Relaxed structures: SiO2

In SiO2, one Si atom in 8 was replaced by Ge or Ag. All runs used one cell of 24 atoms, in which the atoms and the lattice relaxed.

Ge substituting for Si in SiO2 (I-42d), 1 in 8, relaxed in PBE (VASP):
{"group": "I-4", "cell": {"a": 7.115, "c": 14.849}, "sites": [["Ge", "2a", 0, 0, 0], ["O", "8g", 0.0699, 0.6776, 0.3107], ["O", "8g", 0.071, 0.1886, 0.0673], ["O", "8g", 0.0789, 0.17, 0.5626], ["O", "8g", 0.084, 0.669, 0.8121], ["Si", "2b", 0, 0, 0.5], ["Si", "2c", 0, 0.5, 0.25], ["Si", "2d", 0, 0.5, 0.75], ["Si", "8g", 0.2432, 0.7514, 0.3731]]}

Ag substituting for Si in SiO2 (I-42d), 1 in 8, spin-polarized, relaxed in PBE (VASP):
{"group": "I-4", "cell": {"a": 7.14, "c": 15.337}, "sites": [["Ag", "2a", 0, 0, 0], ["O", "8g", 0.0523, 0.6862, 0.3074], ["O", "8g", 0.058, 0.2131, 0.0833], ["O", "8g", 0.088, 0.1624, 0.5619], ["O", "8g", 0.1027, 0.657, 0.8104], ["Si", "2b", 0, 0, 0.5], ["Si", "2c", 0, 0.5, 0.25], ["Si", "2d", 0, 0.5, 0.75], ["Si", "8g", 0.2287, 0.754, 0.3683]]}
